Relaxed structures: Pt5Cu7

The amount of Li in Pt5Cu7 was varied, by putting it in place of one Cu atom (site 6 of 7) in cells of 36 and 12 atoms. In each cell the atoms and the lattice relaxed.

Pt5Cu7 (P3m1), relaxed in PBEsol:
{"group": "P3m1", "cell": {"a": 2.675, "c": 25.431}, "sites": [["Cu", "1a", 0, 0, 0.7615], ["Cu", "1b", "1/3", "2/3", 0.1613], ["Cu", "1b", "1/3", "2/3", 0.9155], ["Cu", "1c", "2/3", "1/3", 0.0848], ["Cu", "1c", "2/3", "1/3", 0.3302], ["Cu", "1c", "2/3", "1/3", 0.5926], ["Cu", "1c", "2/3", "1/3", 0.8386], ["Pt", "1a", 0, 0, 0.0002], ["Pt", "1a", 0, 0, 0.2458], ["Pt", "1a", 0, 0, 0.5092], ["Pt", "1b", "1/3", "2/3", 0.4136], ["Pt", "1b", "1/3", "2/3", 0.6771]]}

Pt5Cu7 (P3m1), relaxed in r2SCAN+SOC:
{"group": "P3m1", "cell": {"a": 2.686, "c": 25.576}, "sites": [["Cu", "1a", 0, 0, 0.7617], ["Cu", "1b", "1/3", "2/3", 0.1611], ["Cu", "1b", "1/3", "2/3", 0.9155], ["Cu", "1c", "2/3", "1/3", 0.0848], ["Cu", "1c", "2/3", "1/3", 0.33], ["Cu", "1c", "2/3", "1/3", 0.5928], ["Cu", "1c", "2/3", "1/3", 0.8386], ["Pt", "1a", 0, 0, 0.0002], ["Pt", "1a", 0, 0, 0.2456], ["Pt", "1a", 0, 0, 0.5096], ["Pt", "1b", "1/3", "2/3", 0.4132], ["Pt", "1b", "1/3", "2/3", 0.6772]]}

Pt5Cu7 (P3m1), relaxed in HSE06:
{"group": "P3m1", "cell": {"a": 2.696, "c": 25.755}, "sites": [["Cu", "1a", 0, 0, 0.7599], ["Cu", "1b", "1/3", "2/3", 0.1628], ["Cu", "1b", "1/3", "2/3", 0.9163], ["Cu", "1c", "2/3", "1/3", 0.0849], ["Cu", "1c", "2/3", "1/3", 0.3308], ["Cu", "1c", "2/3", "1/3", 0.5918], ["Cu", "1c", "2/3", "1/3", 0.8381], ["Pt", "1a", 0, 0, 0.0006], ["Pt", "1a", 0, 0, 0.2465], ["Pt", "1a", 0, 0, 0.5087], ["Pt", "1b", "1/3", "2/3", 0.4139], ["Pt", "1b", "1/3", "2/3", 0.6761]]}

Li substituting for Cu (site 6 of 7) in Pt5Cu7 (P3m1), 4.76% Li, relaxed in r2SCAN:
{"group": "P31m", "cell": {"a": 4.658, "c": 25.518}, "sites": [["Cu", "1a", 0, 0, 0.0847], ["Cu", "1a", 0, 0, 0.3299], ["Cu", "1a", 0, 0, 0.8386], ["Cu", "2b", "1/3", "2/3", 0.0848], ["Cu", "2b", "1/3", "2/3", 0.3299], ["Cu", "2b", "1/3", "2/3", 0.5931], ["Cu", "2b", "1/3", "2/3", 0.8384], ["Cu", "3c", 0, 0.3318, 0.7616], ["Cu", "3c", 0, 0.6666, 0.9153], ["Cu", "3c", 0, 0.6667, 0.1611], ["Li", "1a", 0, 0, 0.5925], ["Pt", "3c", 0, 0.3333, 0.2455], ["Pt", "3c", 0, 0.3334, 0.0001], ["Pt", "3c", 0, 0.3336, 0.5106], ["Pt", "3c", 0, 0.6659, 0.6769], ["Pt", "3c", 0, 0.6669, 0.4132]]}

Li substituting for Cu (site 6 of 7) in Pt5Cu7 (P3m1), 4.76% Li, relaxed in PBEsol:
{"group": "P31m", "cell": {"a": 4.635, "c": 25.39}, "sites": [["Cu", "1a", 0, 0, 0.0848], ["Cu", "1a", 0, 0, 0.3303], ["Cu", "1a", 0, 0, 0.8385], ["Cu", "2b", "1/3", "2/3", 0.0849], ["Cu", "2b", "1/3", "2/3", 0.3303], ["Cu", "2b", "1/3", "2/3", 0.5926], ["Cu", "2b", "1/3", "2/3", 0.8383], ["Cu", "3c", 0, 0.3319, 0.7613], ["Cu", "3c", 0, 0.6666, 0.9154], ["Cu", "3c", 0, 0.6667, 0.1614], ["Li", "1a", 0, 0, 0.5922], ["Pt", "3c", 0, 0.3333, 0.2459], ["Pt", "3c", 0, 0.3334, 0.0001], ["Pt", "3c", 0, 0.3337, 0.5098], ["Pt", "3c", 0, 0.6659, 0.6766], ["Pt", "3c", 0, 0.6669, 0.4138]]}

Li substituting for Cu (site 6 of 7) in Pt5Cu7 (P3m1), 4.76% Li, relaxed in r2SCAN+SOC:
{"group": "P31m", "cell": {"a": 4.655, "c": 25.528}, "sites": [["Cu", "1a", 0, 0, 0.0848], ["Cu", "1a", 0, 0, 0.33], ["Cu", "1a", 0, 0, 0.8385], ["Cu", "2b", "1/3", "2/3", 0.0848], ["Cu", "2b", "1/3", "2/3", 0.33], ["Cu", "2b", "1/3", "2/3", 0.593], ["Cu", "2b", "1/3", "2/3", 0.8384], ["Cu", "3c", 0, 0.3318, 0.7615], ["Cu", "3c", 0, 0.6666, 0.9154], ["Cu", "3c", 0, 0.6667, 0.1612], ["Li", "1a", 0, 0, 0.5925], ["Pt", "3c", 0, 0.3333, 0.2457], ["Pt", "3c", 0, 0.3334, 0.0001], ["Pt", "3c", 0, 0.3337, 0.5104], ["Pt", "3c", 0, 0.6659, 0.6768], ["Pt", "3c", 0, 0.6669, 0.4133]]}

Li substituting for Cu (site 6 of 7) in Pt5Cu7 (P3m1), 14.3% Li, relaxed in r2SCAN:
12
Lattice="2.6827 0 0 -1.3414 2.3233 0 0 0 25.7031" pbc="T T T"
Pt 0 0 0.009
Cu 1.341 0.774 2.179
Cu 0 1.549 4.131
Pt 0 0 6.294
Cu 1.341 0.774 8.457
Pt 0 1.549 10.585
Pt 0 0 13.128
Li 1.341 0.774 15.22
Pt 0 1.549 17.421
Cu 0 0 19.61
Cu 1.341 0.774 21.573
Cu 0 1.549 23.543

Li substituting for Cu (site 6 of 7) in Pt5Cu7 (P3m1), 14.3% Li, relaxed in PBEsol:
12
Lattice="2.67 0 0 -1.335 2.3123 0 0 0 25.5674" pbc="T T T"
Pt 0 0 0.013
Cu 1.335 0.771 2.171
Cu 0 1.542 4.119
Pt 0 0 6.271
Cu 1.335 0.771 8.422
Pt 0 1.542 10.544
Pt 0 0 13.022
Li 1.335 0.771 15.128
Pt 0 1.542 17.327
Cu 0 0 19.5
Cu 1.335 0.771 21.459
Cu 0 1.542 23.424

Li substituting for Cu (site 6 of 7) in Pt5Cu7 (P3m1), 14.3% Li, relaxed in r2SCAN+SOC:
12
Lattice="2.6806 0 0 -1.3403 2.3215 0 0 0 25.7138" pbc="T T T"
Pt 0 0 0.011
Cu 1.34 0.774 2.182
Cu 0 1.548 4.137
Pt 0 0 6.302
Cu 1.34 0.774 8.464
Pt 0 1.548 10.593
Pt 0 0 13.118
Li 1.34 0.774 15.223
Pt 0 1.548 17.427
Cu 0 0 19.615
Cu 1.34 0.774 21.582
Cu 0 1.548 23.555

Li substituting for Cu (site 6 of 7) in Pt5Cu7 (P3m1), 14.3% Li, relaxed in HSE06:
12
Lattice="2.6918 0 0 -1.3459 2.3311 0 0 0 25.8105" pbc="T T T"
Pt 0 0 0.011
Cu 1.346 0.777 2.187
Cu 0 1.554 4.193
Pt 0 0 6.354
Cu 1.346 0.777 8.526
Pt 0 1.554 10.672
Pt 0 0 13.178
Li 1.346 0.777 15.272
Pt 0 1.554 17.441
Cu 0 0 19.624
Cu 1.346 0.777 21.634
Cu 0 1.554 23.649
